Tetragonal Ga7As6P from first principles

Ga7As6P was modelled from Ga7As6Sb (I-4m2; itself made from GaAs by substitution) by replacing Sb by P.

How was it computed?
We optimised the atoms and lattice with plane-wave r2SCAN in our DFT code, keeping the symmetry. We then ran the hybrid HSE06 (our DFT code) on the result.

Computing times, on virtual CPUs of a shared AMD EPYC server
Method | k-points | One run
r2SCAN (our DFT code) | 6×6×6 | 3.2 min on 1 CPU
mBEEF (VASP) | 6×6×6 | not given
HSE06 (our DFT code) | 4×4×4 | 1.9 min on 4 CPUs
HISS (our DFT code) | 4×4×4 | 2 min on 4 CPUs
One run is the wall time to compute the 14-atom cell from scratch, at fixed geometry with those k-points, plus any analysis of its bands, orbitals and charges, which differs between methods.

The formation energy's elemental references include orthorhombic P. For the thermal conductivity, force constants were fitted to randomly displaced supercells, with k-meshes of their own, for the phonons' Boltzmann equation with three-phonon, four-phonon and isotope scattering. The crystal is perfect, ordered and at its 0 K volume, and conduction and scattering by electrons are left out. With r2SCAN or PBEsol, half of about 90 measured crystals came within a fifth and nine in ten within a factor of 2, not counting the softest and most anharmonic, for which no value is given. A random alloy can conduct several times less than an ordered one, and tens of times less if its masses differ widely. A learned potential lacks long-range dipole forces, and is typically 10 to 25% from DFT.

Where are the atoms?
{"space_group": "I-4m2 (No. 119)", "abc_angstrom": [3.988, 3.988, 39.389], "angles": [90, 90, 90], "sites": [["Ga", "4e", 0, 0, 0.1443], ["Ga", "4e", 0, 0, 0.2836], ["Ga", "4e", 0, 0, 0.4278], ["Ga", "2a", 0, 0, 0], ["As", "4f", 0.5, 0, 0.1803], ["As", "4f", 0, 0.5, 0.1082], ["As", "4f", 0.5, 0, 0.0361], ["P", "2c", 0, 0.5, 0.25]]}

What is known of its stability?
At 0 K, r2SCAN finds no imaginary vibration at the zone centre.

What does the calculation predict?
Property | r2SCAN | HSE06
Band gap (eV) | 1.13 | 1.53
Formation energy (eV/atom) | −0.463 | n/a
Volume per atom (Å³) | 22.37 | n/a
Mean lattice thermal conductivity at 300 K (W/(m K)) | 31.4 | n/a

In r2SCAN the gap is direct; the valence edge is mainly As p; the conduction edge is mainly Ga s and As s. Local-orbital LDA in the program CP2K disagrees on the band gap, giving 0.41 eV. Rev-vdW-DF2 in the program VASP disagrees on the band gap, giving 0.52 eV.

What has been measured?
The measured band gap is 1.6 eV at 295 K (Cetin et al., 2009; on samples of about this composition whose sites are disordered), while HSE06 gives 1.53 eV.